Relaxed structures: SmNi2Si2

Films of SmNi2Si2 with (100) faces were cut to different thicknesses. Each has the bulk's composition, and bare surfaces. The in-plane lattice was held at the bulk's, and all atoms relaxed.

SmNi2Si2 (I4/mmm), spin-polarized, relaxed in PBEsol:
{"group": "I4/mmm", "cell": {"a": 3.966, "c": 9.6}, "sites": [["Ni", "4d", 0, 0.5, 0.25], ["Si", "4e", 0, 0, 0.3699], ["Sm", "2a", 0, 0, 0]]}

The (100) surface of SmNi2Si2 (I4/mmm), 4.0 Å film, spin-polarized, relaxed in PBEsol:
10
Lattice="9.6005 0 0 0 3.9656 0 0 0 14.9828" pbc="T T F"
Si 1.248 1.983 6.362
Si 8.352 1.983 6.362
Sm 4.8 1.983 6.57
Ni 2.229 0 6.772
Ni 7.371 0 6.772
Ni 2.571 1.983 8.211
Ni 7.029 1.983 8.211
Sm 0 0 8.413
Si 3.552 0 8.621
Si 6.048 0 8.621

The (100) surface of SmNi2Si2 (I4/mmm), 7.9 Å film, spin-polarized, relaxed in PBEsol:
20
Lattice="9.6005 0 0 0 3.9656 0 0 0 18.9485" pbc="T T F"
Si 1.35 1.983 6.441
Si 8.251 1.983 6.441
Sm 4.8 1.983 6.452
Ni 2.344 0 6.744
Ni 7.256 0 6.744
Sm 0 0 8.333
Ni 2.439 1.983 8.475
Ni 7.162 1.983 8.475
Si 3.603 0 8.571
Si 5.997 0 8.571
Si 1.197 1.983 10.378
Si 8.404 1.983 10.378
Ni 2.361 0 10.474
Ni 7.239 0 10.474
Sm 4.8 1.983 10.616
Ni 2.456 1.983 12.204
Ni 7.144 1.983 12.204
Sm 0 0 12.497
Si 3.451 0 12.507
Si 6.15 0 12.507
